Relaxed structures: MgZn3Te4

In MgZn3Te4, every Zn atom was replaced by Cd or Hg. Each began in the structure of MgZn3Te4, and the atoms and the lattice relaxed within its symmetry.

MgZn3Te4 (P-4m2), relaxed in HSE06 (our DFT code):
{"group": "P-4m2", "cell": {"a": 4.393, "c": 12.505}, "sites": [["Mg", "1c", 0.5, 0.5, 0.5], ["Te", "2g", 0, 0.5, 0.3643], ["Te", "2g", 0, 0.5, 0.8786], ["Zn", "1b", 0.5, 0.5, 0], ["Zn", "2e", 0, 0, 0.2428]]}

MgZn3Te4 (P-4m2), relaxed in PBEsol+U (VASP):
{"group": "P-4m2", "cell": {"a": 4.331, "c": 12.368}, "sites": [["Mg", "1c", 0.5, 0.5, 0.5], ["Te", "2g", 0, 0.5, 0.361], ["Te", "2g", 0, 0.5, 0.8797], ["Zn", "1b", 0.5, 0.5, 0], ["Zn", "2e", 0, 0, 0.2407]]}

MgCd3Te4 (P-4m2), relaxed in PBEsol+U (VASP):
{"group": "P-4m2", "cell": {"a": 4.588, "c": 12.921}, "sites": [["Cd", "1b", 0.5, 0.5, 0], ["Cd", "2e", 0, 0, 0.2514], ["Mg", "1c", 0.5, 0.5, 0.5], ["Te", "2g", 0, 0.5, 0.3776], ["Te", "2g", 0, 0.5, 0.8743]]}

MgHg3Te4 (P-4m2), relaxed in HSE06 (our DFT code):
{"group": "P-4m2", "cell": {"a": 4.635, "c": 13.012}, "sites": [["Hg", "1b", 0.5, 0.5, 0], ["Hg", "2e", 0, 0, 0.2523], ["Mg", "1c", 0.5, 0.5, 0.5], ["Te", "2g", 0, 0.5, 0.3792], ["Te", "2g", 0, 0.5, 0.8738]]}

MgHg3Te4 (P-4m2), relaxed in PBEsol+U (VASP):
{"group": "P-4m2", "cell": {"a": 4.609, "c": 12.925}, "sites": [["Hg", "1b", 0.5, 0.5, 0], ["Hg", "2e", 0, 0, 0.2517], ["Mg", "1c", 0.5, 0.5, 0.5], ["Te", "2g", 0, 0.5, 0.3784], ["Te", "2g", 0, 0.5, 0.8741]]}

MgCd3Te4 (P-4m2), held on the lattice of MgZn3Te4, relaxed in HSE06 (our DFT code):
{"group": "P-4m2", "cell": {"a": 4.393, "c": 12.505}, "sites": [["Cd", "1b", 0.5, 0.5, 0], ["Cd", "2e", 0, 0, 0.2535], ["Mg", "1c", 0.5, 0.5, 0.5], ["Te", "2g", 0, 0.5, 0.3808], ["Te", "2g", 0, 0.5, 0.8733]]}

MgCd3Te4 (P-4m2), held on the lattice of MgZn3Te4, relaxed in PBEsol+U (VASP):
{"group": "P-4m2", "cell": {"a": 4.331, "c": 12.368}, "sites": [["Cd", "1b", 0.5, 0.5, 0], ["Cd", "2e", 0, 0, 0.253], ["Mg", "1c", 0.5, 0.5, 0.5], ["Te", "2g", 0, 0.5, 0.3801], ["Te", "2g", 0, 0.5, 0.8735]]}
